Monoclinic C4H9Sb7 from first principles

C4H9Sb7 was built from C4H9N7 (P21/m) by replacing N by As, then replacing As by Sb.

The geometry is from r2SCAN+D3(BJ) (our DFT code, 500 eV cutoff) under symmetry constraints. Values from the hybrid HSE06+D3(BJ) (our DFT code) follow a separate relaxation.

Computing times, on virtual CPUs of a shared AMD EPYC server
Method | k-points | One run
r2SCAN+D3(BJ) (our DFT code) | 3×6×4 | 2.9 min on 2 CPUs
MS0 (VASP) | 3×6×4 | not given
r2SCAN+D4 (our DFT code) | 3×6×4 | 85 s on 4 CPUs
HSE06+D3(BJ) (our DFT code) | 3×6×4 | 1.7 min on 16 CPUs
One run is the wall time to compute the 40-atom cell from scratch, at fixed geometry with those k-points, plus any analysis of its bands, orbitals and charges, which differs between methods.

An atom moved by 1.7 Å as the cell relaxed, so its bonds may not be those that it was built with. The cell's proportions changed by 37% as it relaxed. A machine-learned potential finds that this structure, once disturbed, distorts and gains at least 20 meV per atom. The formation energy's elemental references include diamond-cubic C. HSE06+D3(BJ) (our DFT code): In tests on layered crystals, this functional made a layer's own lattice about 1% too small, and put the layers about 3% too close. HSE06+D3(BJ) tends to make a metal's bands too wide and its moments too large, so a GGA is often nearer to measurement. The density of states is a broadened average over interpolated bands, and can be 20% or more from the value at the Fermi level itself.

The crystal is monoclinic, P21/m (No. 11), with a = 9.035 Å, b = 5.849 Å, c = 14.090 Å, β = 100.4°. Its sites are H 2e (0.144, 3/4, 0.2858), 2e (0.096, 1/4, 0.0552), 2e (0.479, 3/4, 0.0418), 4f (0.677, 0.036, 0.0861), 4f (0.835, 0.035, 0.0213), 2e (0.383, 3/4, 0.3475), 2e (0.425, 1/4, 0.5142); C 2e (0.323, 3/4, 0.1423), 2e (0.360, 3/4, 0.0460), 4f (0.738, 0.124, 0.0376); Sb 2e (0.095, 1/4, 0.6023), 2e (0.186, 3/4, 0.5259), 2e (0.127, 1/4, 0.1798), 2e (0.444, 1/4, 0.2049), 2e (0.247, 1/4, 0.4446), 2e (0.501, 1/4, 0.7354), 2e (0.091, 3/4, 0.1635).

Formation energy (eV/atom): r2SCAN+D3(BJ) gives 0.274, HSE06+D3(BJ) gives 0.330
Volume per atom (Å³): r2SCAN+D3(BJ) gives 18.31, HSE06+D3(BJ) gives 16.86
Density of states within 0.4 eV of E_F (states/eV per atom): r2SCAN+D3(BJ) gives 0.14

It has no band gap in r2SCAN+D3(BJ), and the states at the Fermi level are mainly Sb p.

In r2SCAN+D3(BJ) it is unstable against its elements.